Relaxed structures: PbGe3Se2Te2

In PbGe3Se2Te2, every Ge atom was replaced by Zn, Cd or Hg. Each began in the structure of PbGe3Se2Te2, and the atoms and the lattice relaxed within its symmetry.

PbGe3Se2Te2 (Cm), relaxed in PBEsol0 (our DFT code):
{"group": "Cm", "cell": {"a": 14.361, "b": 4.117, "c": 7.179, "beta": 99.51}, "sites": [["Ge", "2a", 0.0046, 0, 0.9946], ["Ge", "2a", 0.0063, 0.5, 0.4817], ["Ge", "2a", 0.2782, 0.5, 0.2515], ["Pb", "2a", 0.2691, 0, 0.7424], ["Se", "2a", 0.3691, 0, 0.1311], ["Se", "2a", 0.3742, 0.5, 0.5858], ["Te", "2a", 0.1059, 0.5, 0.8585], ["Te", "2a", 0.1136, 0, 0.3494]]}

PbGe3Se2Te2 (Cm), relaxed in LDA (CP2K):
{"group": "Cm", "cell": {"a": 13.988, "b": 4.102, "c": 7.145, "beta": 99.64}, "sites": [["Ge", "2a", 0.0006, 0, 0.9942], ["Ge", "2a", 0.0051, 0.5, 0.4837], ["Ge", "2a", 0.2743, 0.5, 0.2495], ["Pb", "2a", 0.2684, 0, 0.7432], ["Se", "2a", 0.3708, 0, 0.1281], ["Se", "2a", 0.3764, 0.5, 0.5874], ["Te", "2a", 0.1086, 0.5, 0.8601], ["Te", "2a", 0.1168, 0, 0.3488]]}

PbZn3Se2Te2 (Cm), unstable to distortion according to a learned potential, relaxed in PBEsol (our DFT code):
{"group": "Cm", "cell": {"a": 13.269, "b": 3.831, "c": 7.617, "beta": 94.83}, "sites": [["Pb", "2a", 0.2371, 0.5, 0.2601], ["Se", "2a", 0.1133, 0, 0.4644], ["Se", "2a", 0.133, 0.5, 0.9123], ["Te", "2a", 0.3751, 0.5, 0.663], ["Te", "2a", 0.4054, 0, 0.1434], ["Zn", "2a", 0.0012, 0, 0.9515], ["Zn", "2a", 0.2264, 0, 0.7374], ["Zn", "2a", 0.4875, 0, 0.4729]]}

PbZn3Se2Te2 (Cm), unstable to distortion according to a learned potential, relaxed in LDA (CP2K):
{"group": "Cm", "cell": {"a": 13.144, "b": 3.809, "c": 7.535, "beta": 94.83}, "sites": [["Pb", "2a", 0.2366, 0.5, 0.2576], ["Se", "2a", 0.1138, 0, 0.4623], ["Se", "2a", 0.1329, 0.5, 0.9137], ["Te", "2a", 0.3754, 0.5, 0.6632], ["Te", "2a", 0.4034, 0, 0.1445], ["Zn", "2a", 0.0015, 0, 0.9532], ["Zn", "2a", 0.2274, 0, 0.7369], ["Zn", "2a", 0.4879, 0, 0.4737]]}

PbCd3Se2Te2 (Cm), relaxed in PBEsol (our DFT code):
{"group": "Cm", "cell": {"a": 13.866, "b": 4.195, "c": 7.253, "beta": 100.14}, "sites": [["Cd", "2a", 0.013, 0, 0.0168], ["Cd", "2a", 0.2398, 0, 0.759], ["Cd", "2a", 0.4986, 0, 0.5149], ["Pb", "2a", 0.2409, 0.5, 0.2624], ["Se", "2a", 0.1121, 0, 0.3992], ["Se", "2a", 0.1186, 0.5, 0.8711], ["Te", "2a", 0.3745, 0.5, 0.6529], ["Te", "2a", 0.3815, 0, 0.1286]]}

PbCd3Se2Te2 (Cm), relaxed in r2SCAN (our DFT code):
{"group": "Cm", "cell": {"a": 14.046, "b": 4.25, "c": 7.349, "beta": 100.2}, "sites": [["Cd", "2a", 0.0004, 0.5, 0.5157], ["Cd", "2a", 0.0111, 0, 0.0156], ["Cd", "2a", 0.2399, 0, 0.7589], ["Pb", "2a", 0.2411, 0.5, 0.263], ["Se", "2a", 0.1128, 0, 0.399], ["Se", "2a", 0.1186, 0.5, 0.8706], ["Te", "2a", 0.3737, 0.5, 0.6518], ["Te", "2a", 0.3816, 0, 0.1305]]}

PbCd3Se2Te2 (Cm), relaxed in HSE06 (our DFT code):
{"group": "Cm", "cell": {"a": 14.036, "b": 4.25, "c": 7.336, "beta": 100.22}, "sites": [["Cd", "2a", 0.0008, 0.5, 0.5155], ["Cd", "2a", 0.011, 0, 0.0159], ["Cd", "2a", 0.24, 0, 0.7586], ["Pb", "2a", 0.2415, 0.5, 0.2633], ["Se", "2a", 0.1125, 0, 0.3984], ["Se", "2a", 0.1183, 0.5, 0.8699], ["Te", "2a", 0.3734, 0.5, 0.6527], ["Te", "2a", 0.3815, 0, 0.1306]]}

PbCd3Se2Te2 (Cm), relaxed in LDA (CP2K):
{"group": "Cm", "cell": {"a": 13.759, "b": 4.164, "c": 7.196, "beta": 100.08}, "sites": [["Cd", "2a", 0.0129, 0, 0.0172], ["Cd", "2a", 0.2398, 0, 0.7596], ["Cd", "2a", 0.4994, 0, 0.5149], ["Pb", "2a", 0.2411, 0.5, 0.2624], ["Se", "2a", 0.1132, 0, 0.3972], ["Se", "2a", 0.1189, 0.5, 0.8733], ["Te", "2a", 0.374, 0.5, 0.6506], ["Te", "2a", 0.3797, 0, 0.1299]]}

PbHg3Se2Te2 (Cm), relaxed in PBEsol (our DFT code):
{"group": "Cm", "cell": {"a": 16.55, "b": 4.416, "c": 7.866, "beta": 118.32}, "sites": [["Hg", "2a", 0.1744, 0, 0.6223], ["Hg", "2a", 0.4537, 0.5, 0.0914], ["Hg", "2a", 0.4887, 0, 0.6463], ["Pb", "2a", 0.2517, 0.5, 0.2439], ["Se", "2a", 0.1419, 0, 0.2693], ["Se", "2a", 0.1701, 0.5, 0.8017], ["Te", "2a", 0.3986, 0.5, 0.699], ["Te", "2a", 0.3998, 0, 0.2311]]}

PbHg3Se2Te2 (Cm), relaxed in r2SCAN (our DFT code):
{"group": "Cm", "cell": {"a": 16.813, "b": 4.459, "c": 7.939, "beta": 117.98}, "sites": [["Hg", "2a", 0.1717, 0, 0.7233], ["Hg", "2a", 0.4533, 0.5, 0.8161], ["Hg", "2a", 0.4889, 0, 0.3304], ["Pb", "2a", 0.2508, 0.5, 0.2572], ["Se", "2a", 0.1429, 0, 0.0152], ["Se", "2a", 0.1684, 0.5, 0.5368], ["Te", "2a", 0.4008, 0.5, 0.1011], ["Te", "2a", 0.4022, 0, 0.5728]]}

PbHg3Se2Te2 (Cm), relaxed in PBEsol0 (our DFT code):
{"group": "Cm", "cell": {"a": 16.519, "b": 4.401, "c": 7.836, "beta": 118.11}, "sites": [["Hg", "2a", 0.1727, 0, 0.7203], ["Hg", "2a", 0.4563, 0.5, 0.8193], ["Hg", "2a", 0.4861, 0, 0.3339], ["Pb", "2a", 0.2519, 0.5, 0.2567], ["Se", "2a", 0.1438, 0, 0.0124], ["Se", "2a", 0.1672, 0.5, 0.5353], ["Te", "2a", 0.3997, 0, 0.5745], ["Te", "2a", 0.4014, 0.5, 0.1007]]}

PbHg3Se2Te2 (Cm), relaxed in HSE06 (our DFT code):
{"group": "Cm", "cell": {"a": 16.897, "b": 4.46, "c": 7.914, "beta": 117.7}, "sites": [["Hg", "2a", 0.1712, 0, 0.718], ["Hg", "2a", 0.4565, 0.5, 0.8202], ["Hg", "2a", 0.4866, 0, 0.3337], ["Pb", "2a", 0.2507, 0.5, 0.255], ["Se", "2a", 0.1444, 0, 0.0131], ["Se", "2a", 0.1651, 0.5, 0.532], ["Te", "2a", 0.4017, 0, 0.5766], ["Te", "2a", 0.4028, 0.5, 0.1044]]}

PbHg3Se2Te2 (Cm), relaxed in LDA (CP2K):
{"group": "Cm", "cell": {"a": 16.264, "b": 4.371, "c": 7.806, "beta": 118.27}, "sites": [["Hg", "2a", 0.179, 0, 0.6255], ["Hg", "2a", 0.4547, 0.5, 0.0916], ["Hg", "2a", 0.488, 0, 0.6479], ["Pb", "2a", 0.2506, 0.5, 0.2391], ["Se", "2a", 0.1428, 0, 0.2678], ["Se", "2a", 0.1711, 0.5, 0.8044], ["Te", "2a", 0.3934, 0.5, 0.6959], ["Te", "2a", 0.3995, 0, 0.2327]]}

PbCd3Se2Te2 (Cm), held on the lattice of PbGe3Se2Te2, relaxed in PBEsol (our DFT code):
{"group": "Cm", "cell": {"a": 14.008, "b": 4.138, "c": 7.228, "beta": 99.7}, "sites": [["Cd", "2a", 0.0014, 0.5, 0.4855], ["Cd", "2a", 0.2604, 0.5, 0.2403], ["Cd", "2a", 0.4868, 0.5, 0.983], ["Pb", "2a", 0.2587, 0, 0.737], ["Se", "2a", 0.3814, 0, 0.1285], ["Se", "2a", 0.388, 0.5, 0.6007], ["Te", "2a", 0.1184, 0.5, 0.8721], ["Te", "2a", 0.1258, 0, 0.3479]]}

PbCd3Se2Te2 (Cm), held on the lattice of PbGe3Se2Te2, relaxed in r2SCAN (our DFT code):
{"group": "Cm", "cell": {"a": 14.951, "b": 4.161, "c": 7.245, "beta": 99.05}, "sites": [["Cd", "2a", 0.2679, 0.5, 0.2625], ["Cd", "2a", 0.4889, 0.5, 0.9836], ["Cd", "2a", 0.4927, 0, 0.4855], ["Pb", "2a", 0.253, 0, 0.7333], ["Se", "2a", 0.3831, 0.5, 0.6106], ["Se", "2a", 0.3893, 0, 0.1381], ["Te", "2a", 0.106, 0.5, 0.8438], ["Te", "2a", 0.1399, 0, 0.3375]]}

PbCd3Se2Te2 (Cm), held on the lattice of PbGe3Se2Te2, relaxed in HSE06 (our DFT code):
{"group": "Cm", "cell": {"a": 14.728, "b": 4.16, "c": 7.243, "beta": 99.15}, "sites": [["Cd", "2a", 0.2637, 0.5, 0.2534], ["Cd", "2a", 0.4878, 0.5, 0.983], ["Cd", "2a", 0.4959, 0, 0.4863], ["Pb", "2a", 0.2549, 0, 0.7341], ["Se", "2a", 0.3857, 0.5, 0.6064], ["Se", "2a", 0.3867, 0, 0.1361], ["Te", "2a", 0.1108, 0.5, 0.8537], ["Te", "2a", 0.1355, 0, 0.342]]}

PbCd3Se2Te2 (Cm), held on the lattice of PbGe3Se2Te2, relaxed in LDA (CP2K):
{"group": "Cm", "cell": {"a": 14.018, "b": 4.1, "c": 7.143, "beta": 99.73}, "sites": [["Cd", "2a", 0.0006, 0.5, 0.4854], ["Cd", "2a", 0.2604, 0.5, 0.24], ["Cd", "2a", 0.4867, 0.5, 0.9824], ["Pb", "2a", 0.2585, 0, 0.7373], ["Se", "2a", 0.3813, 0, 0.1268], ["Se", "2a", 0.387, 0.5, 0.6026], ["Te", "2a", 0.1202, 0.5, 0.8704], ["Te", "2a", 0.1263, 0, 0.35]]}
